Relaxed structures: TiBr2

A uniaxial stress strained a sheet of TiBr2 along a shortest lattice vector. Positive strain is tensile. The atoms and the rest of the lattice relaxed, so that the only stress is the imposed one.

A sheet of TiBr2, relaxed in r2SCAN+rVV10 (VASP):
6
Lattice="3.4141 0 0 0 6.1659 0 0 0 16.8562" pbc="T T F"
Br 0 4.899 6.531
Br 1.707 1.798 6.997
Ti 1.707 5.509 8.402
Ti 0 3.189 8.454
Br 0 0.734 9.859
Br 1.707 3.799 10.325

A sheet of TiBr2, -1.2% uniaxial strain along a shortest lattice vector, relaxed in r2SCAN (VASP):
6
Lattice="3.387 0 0 0 6.2123 0 0 0 16.8562" pbc="T T F"
Br 0 4.934 6.527
Br 1.693 1.814 6.992
Ti 0 3.218 8.449
Ti 1.693 5.545 8.407
Br 0 0.737 9.864
Br 1.693 3.829 10.33

A sheet of TiBr2, -1.2% uniaxial strain along a shortest lattice vector, relaxed in PBEsol (VASP):
6
Lattice="3.3213 0 0 0 6.0997 0 0 0 16.8562" pbc="T T F"
Br 0 4.81 6.545
Br 1.661 1.752 6.996
Ti 1.661 5.469 8.395
Ti 0 3.135 8.461
Br 0 0.753 9.86
Br 1.661 3.794 10.311

A sheet of TiBr2, -1.2% uniaxial strain along a shortest lattice vector, relaxed in r2SCAN+rVV10 (VASP):
6
Lattice="3.3729 0 0 0 6.1753 0 0 0 16.8562" pbc="T T F"
Br 0 4.897 6.523
Br 1.686 1.794 6.99
Ti 1.686 5.517 8.403
Ti 0 3.194 8.453
Br 0 0.741 9.866
Br 1.686 3.814 10.333

A sheet of TiBr2, +1.2% uniaxial strain along a shortest lattice vector, relaxed in r2SCAN (VASP):
6
Lattice="3.4693 0 0 0 6.1903 0 0 0 16.8562" pbc="T T F"
Br 0 4.931 6.541
Br 1.735 1.818 7.006
Ti 1.735 5.528 8.404
Ti 0 3.204 8.452
Br 0 0.724 9.85
Br 1.735 3.801 10.316

A sheet of TiBr2, +1.2% uniaxial strain along a shortest lattice vector, relaxed in PBEsol (VASP):
6
Lattice="3.402 0 0 0 6.0822 0 0 0 16.8562" pbc="T T F"
Br 0 4.814 6.559
Br 1.701 1.759 7.01
Ti 1.701 5.454 8.394
Ti 0 3.126 8.463
Br 0 0.739 9.846
Br 1.701 3.766 10.298

A sheet of TiBr2, +1.2% uniaxial strain along a shortest lattice vector, relaxed in r2SCAN+rVV10 (VASP):
6
Lattice="3.4548 0 0 0 6.1547 0 0 0 16.8562" pbc="T T F"
Br 0 4.898 6.538
Br 1.727 1.8 7.004
Ti 1.727 5.5 8.401
Ti 0 3.182 8.455
Br 0 0.727 9.852
Br 1.727 3.784 10.319

A sheet of TiBr2, +2.4% uniaxial strain along a shortest lattice vector, relaxed in r2SCAN (VASP):
6
Lattice="3.5104 0 0 0 6.1757 0 0 0 16.8562" pbc="T T F"
Br 0 4.926 6.547
Br 1.755 1.818 7.013
Ti 1.755 5.516 8.402
Ti 0 3.196 8.454
Br 0 0.718 9.843
Br 1.755 3.786 10.309

A sheet of TiBr2, +2.4% uniaxial strain along a shortest lattice vector, relaxed in PBEsol (VASP):
6
Lattice="3.4423 0 0 0 6.0729 0 0 0 16.8562" pbc="T T F"
Br 0 4.815 6.566
Br 1.721 1.762 7.018
Ti 1.721 5.446 8.393
Ti 0 3.121 8.463
Br 0 0.732 9.838
Br 1.721 3.752 10.291

A sheet of TiBr2, +2.4% uniaxial strain along a shortest lattice vector, relaxed in r2SCAN+rVV10 (VASP):
6
Lattice="3.4958 0 0 0 6.1431 0 0 0 16.8562" pbc="T T F"
Br 0 4.896 6.544
Br 1.748 1.802 7.011
Ti 1.748 5.49 8.399
Ti 0 3.175 8.457
Br 0 0.72 9.845
Br 1.748 3.77 10.312

A sheet of TiBr2, +2.4% uniaxial strain along a shortest lattice vector, other dimensions held, relaxed in r2SCAN (VASP):
6
Lattice="3.5104 0 0 0 6.2011 0 0 0 16.8562" pbc="T T F"
Br 0 4.949 6.549
Br 1.755 1.829 7.015
Ti 1.755 5.536 8.404
Ti 0 3.211 8.452
Br 0 0.718 9.841
Br 1.755 3.799 10.307

A sheet of TiBr2, +2.4% uniaxial strain along a shortest lattice vector, other dimensions held, relaxed in PBEsol (VASP):
6
Lattice="3.4423 0 0 0 6.0911 0 0 0 16.8562" pbc="T T F"
Br 0 4.83 6.567
Br 1.721 1.768 7.02
Ti 1.721 5.461 8.394
Ti 0 3.132 8.462
Br 0 0.733 9.836
Br 1.721 3.763 10.289

A sheet of TiBr2, +2.4% uniaxial strain along a shortest lattice vector, other dimensions held, relaxed in r2SCAN+rVV10 (VASP):
6
Lattice="3.4958 0 0 0 6.1658 0 0 0 16.8562" pbc="T T F"
Br 0 4.916 6.546
Br 1.748 1.811 7.013
Ti 1.748 5.508 8.401
Ti 0 3.189 8.455
Br 0 0.72 9.843
Br 1.748 3.782 10.31
